Trigonal In2Au3Sb5 from first principles

In2Au3Sb5 was built from In2Al3Sb5 (R3m; itself made from AlSb by substitution) by replacing Al by Au.

Method
VASP relaxed the cell in PBEsol, with PBE PAW potentials (In_d, Sb, Au), a 520 eV cutoff, Gaussian smearing of 0.1 eV. A copy was also relaxed with the machine-learned potential PET-OMat-S and RPBE (our DFT code).

Computing times, on virtual CPUs of a shared Intel Xeon (Granite Rapids) server
Method | k-points | One run
PBEsol (VASP) | 8×8×8 | not given
RPBE (our DFT code) | 8×8×8 | 1.9 min on 2 CPUs
revTPSS (VASP) | 8×8×8 | not given
HSEsol (our DFT code) | 5×5×5 | 3.6 min on 8 CPUs
PET-OMat-S | n/a | under 1 s on 1 CPU
One run is the wall time to compute the 10-atom cell from scratch, at fixed geometry with those k-points, plus any analysis of its bands, orbitals and charges, which differs between methods.

The density of states is a broadened average over interpolated bands, and can be 20% or more from the value at the Fermi level itself.

Structure
The crystal is trigonal (R3m). Its primitive cell in JSON:
{"lattice_angstrom": [[2.2233, 3.8509, 0.0], [-2.2233, 3.8509, 0.0], [0.0, -2.5672, 17.9145]], "species": ["Au", "Au", "Au", "In", "In", "Sb", "Sb", "Sb", "Sb", "Sb"], "fractional": [[0.5965, 0.5965, 0.7896], [0.2, 0.2, 0.6001], [0.3991, 0.3991, 0.1974], [0.9997, 0.9997, 0.9992], [0.8027, 0.8027, 0.4081], [0.6457, 0.6457, 0.9372], [0.2497, 0.2497, 0.7491], [0.8555, 0.8555, 0.5664], [0.4487, 0.4487, 0.3462], [0.0523, 0.0523, 0.1568]]}

Properties
Method | Formation energy (eV/atom) | Volume per atom (Å³) | Density of states at E_F (states/eV per atom)
PBEsol | 0.109 | 30.68 | 0.59
PET-OMat-S | 0.036 | 32.27 | n/a
RPBE | 0.027 | 33.55 | 0.66

It has no band gap in PBEsol.

Stability
At 0 K, PET-OMat-S finds a vibration that is very soft or unstable. In PBEsol it is unstable against its elements.